Relaxed structures: La2CoZnBi

One point defect at a time was put into La2CoZnBi: Bi-on-Co antisite; Zn-on-Bi antisite; H interstitial. The perfect cell has 30 atoms. Its lattice was held, and the atoms relaxed.

La2CoZnBi (P4/mmm), relaxed in PBEsol:
{"group": "P4/mmm", "cell": {"a": 5.171, "c": 4.668}, "sites": [["Bi", "1c", 0.5, 0.5, 0], ["Co", "1b", 0, 0, 0.5], ["La", "2e", 0, 0.5, 0.5], ["Zn", "1a", 0, 0, 0]]}

La2CoZnBi (P4/mmm), relaxed in r2SCAN:
{"group": "P4/mmm", "cell": {"a": 5.25, "c": 4.698}, "sites": [["Bi", "1c", 0.5, 0.5, 0], ["Co", "1b", 0, 0, 0.5], ["La", "2e", 0, 0.5, 0.5], ["Zn", "1a", 0, 0, 0]]}

A neutral Bi-on-Co antisite in La2CoZnBi (P4/mmm), 30-atom cell, relaxed in PBEsol:
{"group": "I4/mmm", "cell": {"a": 7.313, "c": 28.01}, "sites": [["Bi", "2a", 0, 0, 0], ["Bi", "4d", 0, 0.5, 0.25], ["Bi", "8g", 0, 0.5, 0.0823], ["Co", "2b", 0, 0, 0.5], ["Co", "4e", 0, 0, 0.1703], ["Co", "4e", 0, 0, 0.3335], ["La", "8h", 0.2251, 0.2251, 0.5], ["La", "16m", 0.249, 0.249, 0.3319], ["Zn", "4e", 0, 0, 0.0913], ["Zn", "4e", 0, 0, 0.2516], ["Zn", "4e", 0, 0, 0.415]]}

A neutral Bi-on-Co antisite in La2CoZnBi (P4/mmm), 30-atom cell, relaxed in r2SCAN:
{"group": "I4/mmm", "cell": {"a": 7.424, "c": 28.191}, "sites": [["Bi", "2a", 0, 0, 0], ["Bi", "4d", 0, 0.5, 0.25], ["Bi", "8g", 0, 0.5, 0.0821], ["Co", "2b", 0, 0, 0.5], ["Co", "4e", 0, 0, 0.1701], ["Co", "4e", 0, 0, 0.3333], ["La", "8h", 0.2247, 0.2247, 0.5], ["La", "16m", 0.2489, 0.2489, 0.3317], ["Zn", "4e", 0, 0, 0.0914], ["Zn", "4e", 0, 0, 0.2514], ["Zn", "4e", 0, 0, 0.4148]]}

A neutral Zn-on-Bi antisite in La2CoZnBi (P4/mmm), 30-atom cell, relaxed in PBEsol:
{"group": "I4/mmm", "cell": {"a": 7.313, "c": 28.01}, "sites": [["Bi", "2b", 0, 0, 0.5], ["Bi", "4e", 0, 0, 0.1671], ["Bi", "4e", 0, 0, 0.3337], ["Co", "4d", 0, 0.5, 0.25], ["Co", "8g", 0, 0.5, 0.0828], ["La", "8f", 0.25, 0.25, 0.25], ["La", "16m", 0.2497, 0.2497, 0.4156], ["Zn", "2a", 0, 0, 0], ["Zn", "4c", 0, 0.5, 0], ["Zn", "8g", 0, 0.5, 0.1666]]}

A neutral Zn-on-Bi antisite in La2CoZnBi (P4/mmm), 30-atom cell, relaxed in r2SCAN:
{"group": "I4/mmm", "cell": {"a": 7.424, "c": 28.191}, "sites": [["Bi", "2b", 0, 0, 0.5], ["Bi", "4e", 0, 0, 0.1674], ["Bi", "4e", 0, 0, 0.3338], ["Co", "4d", 0, 0.5, 0.25], ["Co", "8g", 0, 0.5, 0.0827], ["La", "8f", 0.25, 0.25, 0.25], ["La", "16m", 0.2497, 0.2497, 0.0845], ["Zn", "2a", 0, 0, 0], ["Zn", "4c", 0, 0.5, 0], ["Zn", "8g", 0, 0.5, 0.1666]]}

A neutral H interstitial in La2CoZnBi (P4/mmm), 30-atom cell, relaxed in PBEsol:
{"group": "Imm2", "cell": {"a": 7.313, "b": 28.01, "c": 7.313}, "sites": [["Bi", "4d", 0, 0.082, 0.5005], ["Bi", "4d", 0, 0.2493, 0.5007], ["Bi", "4d", 0, 0.4089, 0.5008], ["Co", "2a", 0, 0, 0.0021], ["Co", "2b", 0, 0.5, 0.0025], ["Co", "4d", 0, 0.1667, 0.0018], ["Co", "4d", 0, 0.3333, 0.002], ["H", "2b", 0, 0.5, 0.4998], ["La", "4c", 0.243, 0.5, 0.2567], ["La", "4c", 0.2432, 0.5, 0.7429], ["La", "8e", 0.2487, 0.1669, 0.2512], ["La", "8e", 0.2492, 0.1668, 0.7491], ["Zn", "4d", 0, 0.0833, 0.9999], ["Zn", "4d", 0, 0.25, 0.9998], ["Zn", "4d", 0, 0.4167, 0.9997]]}

A neutral H interstitial in La2CoZnBi (P4/mmm), 30-atom cell, relaxed in r2SCAN:
{"group": "Imm2", "cell": {"a": 7.424, "b": 28.191, "c": 7.424}, "sites": [["Bi", "4d", 0, 0.0818, 0.5006], ["Bi", "4d", 0, 0.249, 0.5014], ["Bi", "4d", 0, 0.4076, 0.5016], ["Co", "2a", 0, 0, 0.0024], ["Co", "2b", 0, 0.5, 0.005], ["Co", "4d", 0, 0.1668, 0.0025], ["Co", "4d", 0, 0.3332, 0.0029], ["H", "2b", 0, 0.5, 0.4997], ["La", "4c", 0.2416, 0.5, 0.2568], ["La", "4c", 0.2429, 0.5, 0.7412], ["La", "8e", 0.2483, 0.1671, 0.2507], ["La", "8e", 0.2499, 0.1669, 0.7489], ["Zn", "4d", 0, 0.0834, 0.9995], ["Zn", "4d", 0, 0.25, 0.9993], ["Zn", "4d", 0, 0.4166, 0.999]]}
